Computed properties of Ni2Zn2Ge (P-3m1)

The starting structure is a calculated one from the Alexandria database (agm005920228).

Method
r2SCAN: meta-GGA DFT (our DFT code), gave the structure
HSE06: hybrid DFT (our DFT code), at the r2SCAN geometry
PBEsol: plane-wave DFT (our DFT code), relaxed for itself
MACE-MPA-0: machine-learned potential, relaxed for itself

Computing times, on virtual CPUs of a shared AMD EPYC server
Method | k-points | One run
r2SCAN (our DFT code) | 11×11×8 | 36 s on 1 CPU
r2SCAN (VASP) | 11×11×8 | not given
PBEsol (our DFT code) | 11×11×8 | 27 s on 1 CPU
r2SCAN+rVV10 (our DFT code) | 11×11×8 | 2.2 min on 1 CPU
HSE06 (our DFT code) | 10×10×8 | 91 s on 6 CPUs
MACE-MPA-0 | n/a | under 1 s on 1 CPU
PBEsol+DMFT (w2dynamics) | 10×10×6 | not given
One run is the wall time to compute the 5-atom cell from scratch, at fixed geometry with those k-points, plus any analysis of its bands, orbitals and charges, which differs between methods. DMFT's k-points and times are for primitive cells, which can have fewer atoms, and one run covers its bands and all the iterations of its loop.

The properties listed below are for a state with no moment on Ni. HSE06 tends to make a metal's bands too wide and its moments too large, so a GGA is often nearer to measurement. The density of states is a broadened average over interpolated bands, and can be 20% or more from the value at the Fermi level itself.

Structure
The crystal is trigonal, P-3m1 (No. 164), with a = 3.943 Å, c = 4.990 Å. Its sites are Ni 2d (1/3, 2/3, 0.129); Zn 2d (2/3, 1/3, 0.375); Ge 1a (0, 0, 0).

Properties
Property | r2SCAN | HSE06 | PBEsol | MACE-MPA-0
Formation energy (eV/atom) | −0.219 | n/a | −0.259 | −0.226
Volume per atom (Å³) | 13.44 | n/a | 13.32 | 14.05
Bulk modulus (GPa) | n/a | n/a | 141 | 120
Density of states at E_F (states/eV per atom) | 0.42 | 0.34 | 0.43 | n/a
Shear modulus (GPa) | n/a | n/a | 62 | 51
Debye temperature from elasticity (K) | n/a | n/a | 390 | 359
Highest phonon at Γ (cm⁻¹) | n/a | n/a | 276 | 239

It has no band gap in r2SCAN. It has none in HSE06 either. Dynamical mean-field theory (PBEsol+DMFT in w2dynamics; U = 8.5 eV and J = 0.93 eV on Ni d) describes the paramagnet at 600 K. Such results depend on U and J. The paramagnet is a Fermi liquid. It has a mass enhancement of 1.2 and no large unscreened d moment.

Stability
At 0 K, PBEsol finds no imaginary vibration at the zone centre.